Relaxed structures: Ge2Si

The crystal structure of Ge2Si was changed from Imm2 to AlB2 type or MoSi2 type. The composition was held, and the atoms and the lattice relaxed within each structure's symmetry.

Ge2Si (Imm2), relaxed in PBEsol (GPAW):
{"group": "Imm2", "cell": {"a": 3.965, "b": 11.874, "c": 5.59}, "sites": [["Ge", "2a", 0, 0, 0.0072], ["Ge", "2b", 0, 0.5, 0.25], ["Ge", "4d", 0, 0.3307, 0.9961], ["Si", "4d", 0, 0.1671, 0.2503]]}
